Relaxed structures: Ba2Sr2Sn3Si5

Biaxial strain was applied to Ba2Sr2Sn3Si5 in the (001) plane. Positive strain is tensile. Indices refer to the conventional cell of the ordered crystal (Cm). The atoms and the rest of the lattice relaxed, so that the only stress is the imposed one.

Ba2Sr2Sn3Si5 (Cm), relaxed in PBE (VASP):
{"group": "Cm", "cell": {"a": 13.097, "b": 4.291, "c": 13.326, "beta": 112.14}, "sites": [["Ba", "2a", 0.003, 0, 0.9861], ["Ba", "2a", 0.2491, 0, 0.7572], ["Si", "2a", 0.0583, 0.5, 0.7736], ["Si", "2a", 0.189, 0.5, 0.9665], ["Si", "2a", 0.3003, 0, 0.0058], ["Si", "2a", 0.3337, 0.5, 0.5331], ["Si", "2a", 0.4449, 0.5, 0.7276], ["Sn", "2a", 0.0636, 0, 0.2594], ["Sn", "2a", 0.197, 0, 0.4904], ["Sn", "2a", 0.4123, 0, 0.2215], ["Sr", "2a", 0.2496, 0.5, 0.2668], ["Sr", "2a", 0.4993, 0, 0.5119]]}

Ba2Sr2Sn3Si5 (Cm), -1% biaxial strain in the (001) plane, relaxed in r2SCAN (VASP):
{"group": "Cm", "cell": {"a": 12.977, "b": 4.22, "c": 13.253, "beta": 111.89}, "sites": [["Ba", "2a", 0.2508, 0, 0.7572], ["Ba", "2a", 0.499, 0.5, 0.9875], ["Si", "2a", 0.0585, 0.5, 0.7741], ["Si", "2a", 0.1871, 0.5, 0.9675], ["Si", "2a", 0.2985, 0, 0.0076], ["Si", "2a", 0.3325, 0.5, 0.5328], ["Si", "2a", 0.4451, 0.5, 0.7271], ["Sn", "2a", 0.0662, 0, 0.261], ["Sn", "2a", 0.1966, 0, 0.4903], ["Sn", "2a", 0.4158, 0, 0.2219], ["Sr", "2a", 0.2501, 0.5, 0.2617], ["Sr", "2a", 0.4998, 0, 0.5112]]}

Ba2Sr2Sn3Si5 (Cm), -1% biaxial strain in the (001) plane, relaxed in PBE (VASP):
{"group": "Cm", "cell": {"a": 12.968, "b": 4.247, "c": 13.496, "beta": 112.34}, "sites": [["Ba", "2a", 0.0109, 0, 0.9874], ["Ba", "2a", 0.2534, 0, 0.7551], ["Si", "2a", 0.0614, 0.5, 0.7712], ["Si", "2a", 0.1932, 0.5, 0.9605], ["Si", "2a", 0.3052, 0, 0.0009], ["Si", "2a", 0.3324, 0.5, 0.5374], ["Si", "2a", 0.448, 0.5, 0.7286], ["Sn", "2a", 0.0554, 0, 0.2588], ["Sn", "2a", 0.1928, 0, 0.4893], ["Sn", "2a", 0.4003, 0, 0.2153], ["Sr", "2a", 0.2483, 0.5, 0.2814], ["Sr", "2a", 0.4986, 0, 0.5141]]}

Ba2Sr2Sn3Si5 (Cm), -2% biaxial strain in the (001) plane, relaxed in r2SCAN (VASP):
{"group": "Cm", "cell": {"a": 12.844, "b": 4.178, "c": 13.37, "beta": 111.86}, "sites": [["Ba", "2a", 0.004, 0, 0.9885], ["Ba", "2a", 0.2533, 0, 0.7554], ["Si", "2a", 0.0606, 0.5, 0.7723], ["Si", "2a", 0.1893, 0.5, 0.9629], ["Si", "2a", 0.3012, 0, 0.0033], ["Si", "2a", 0.332, 0.5, 0.5359], ["Si", "2a", 0.4471, 0.5, 0.7276], ["Sn", "2a", 0.0607, 0, 0.2605], ["Sn", "2a", 0.194, 0, 0.4891], ["Sn", "2a", 0.4073, 0, 0.2168], ["Sr", "2a", 0.2505, 0.5, 0.2748], ["Sr", "2a", 0.4999, 0, 0.5129]]}

Ba2Sr2Sn3Si5 (Cm), -2% biaxial strain in the (001) plane, relaxed in PBE (VASP):
{"group": "Cm", "cell": {"a": 12.839, "b": 4.205, "c": 13.742, "beta": 112.88}, "sites": [["Ba", "2a", 0.022, 0, 0.99], ["Ba", "2a", 0.258, 0, 0.7535], ["Si", "2a", 0.065, 0.5, 0.7692], ["Si", "2a", 0.1994, 0.5, 0.9536], ["Si", "2a", 0.3123, 0, 0.9962], ["Si", "2a", 0.3294, 0.5, 0.5419], ["Si", "2a", 0.4512, 0.5, 0.7297], ["Sn", "2a", 0.0462, 0, 0.258], ["Sn", "2a", 0.1868, 0, 0.4884], ["Sn", "2a", 0.3859, 0, 0.2066], ["Sr", "2a", 0.2466, 0.5, 0.2929], ["Sr", "2a", 0.4972, 0, 0.5199]]}

Ba2Sr2Sn3Si5 (Cm), -3% biaxial strain in the (001) plane, relaxed in r2SCAN (VASP):
{"group": "Cm", "cell": {"a": 12.716, "b": 4.135, "c": 13.751, "beta": 112.85}, "sites": [["Ba", "2a", 0.0202, 0, 0.9929], ["Ba", "2a", 0.2589, 0, 0.7531], ["Si", "2a", 0.0651, 0.5, 0.7686], ["Si", "2a", 0.1972, 0.5, 0.9521], ["Si", "2a", 0.3104, 0, 0.9958], ["Si", "2a", 0.3281, 0.5, 0.5416], ["Si", "2a", 0.451, 0.5, 0.7286], ["Sn", "2a", 0.0479, 0, 0.2598], ["Sn", "2a", 0.186, 0, 0.4879], ["Sn", "2a", 0.3876, 0, 0.2049], ["Sr", "2a", 0.2493, 0.5, 0.2932], ["Sr", "2a", 0.4984, 0, 0.5213]]}

Ba2Sr2Sn3Si5 (Cm), -3% biaxial strain in the (001) plane, relaxed in PBE (VASP):
{"group": "Cm", "cell": {"a": 12.711, "b": 4.162, "c": 13.992, "beta": 113.42}, "sites": [["Ba", "2a", 0.0317, 0, 0.9937], ["Ba", "2a", 0.2613, 0, 0.7524], ["Si", "2a", 0.0677, 0.5, 0.7685], ["Si", "2a", 0.2044, 0.5, 0.9485], ["Si", "2a", 0.3186, 0, 0.9927], ["Si", "2a", 0.3257, 0.5, 0.5449], ["Si", "2a", 0.4531, 0.5, 0.7301], ["Sn", "2a", 0.0395, 0, 0.2571], ["Sn", "2a", 0.1805, 0, 0.4874], ["Sn", "2a", 0.374, 0, 0.1973], ["Sr", "2a", 0.247, 0.5, 0.3], ["Sr", "2a", 0.4964, 0, 0.5273]]}

Ba2Sr2Sn3Si5 (Cm), -3% biaxial strain in the (001) plane, other dimensions held, relaxed in r2SCAN (VASP):
{"group": "Cm", "cell": {"a": 12.716, "b": 4.135, "c": 13.183, "beta": 111.64}, "sites": [["Ba", "2a", 0.0003, 0, 0.9883], ["Ba", "2a", 0.2529, 0, 0.756], ["Si", "2a", 0.0598, 0.5, 0.7736], ["Si", "2a", 0.1879, 0.5, 0.9657], ["Si", "2a", 0.2994, 0, 0.0056], ["Si", "2a", 0.3325, 0.5, 0.5342], ["Si", "2a", 0.4467, 0.5, 0.7271], ["Sn", "2a", 0.0638, 0, 0.2608], ["Sn", "2a", 0.1949, 0, 0.4893], ["Sn", "2a", 0.4109, 0, 0.219], ["Sr", "2a", 0.0004, 0.5, 0.5114], ["Sr", "2a", 0.2506, 0.5, 0.2689]]}

Ba2Sr2Sn3Si5 (Cm), -3% biaxial strain in the (001) plane, other dimensions held, relaxed in PBE (VASP):
{"group": "Cm", "cell": {"a": 12.705, "b": 4.162, "c": 13.275, "beta": 111.57}, "sites": [["Ba", "2a", 0.0079, 0, 0.9883], ["Ba", "2a", 0.2541, 0, 0.7544], ["Si", "2a", 0.0617, 0.5, 0.772], ["Si", "2a", 0.1923, 0.5, 0.9618], ["Si", "2a", 0.3043, 0, 0.0008], ["Si", "2a", 0.3326, 0.5, 0.5375], ["Si", "2a", 0.4482, 0.5, 0.7287], ["Sn", "2a", 0.0571, 0, 0.2592], ["Sn", "2a", 0.1924, 0, 0.4889], ["Sn", "2a", 0.4008, 0, 0.2147], ["Sr", "2a", 0.2493, 0.5, 0.2806], ["Sr", "2a", 0.4992, 0, 0.5132]]}
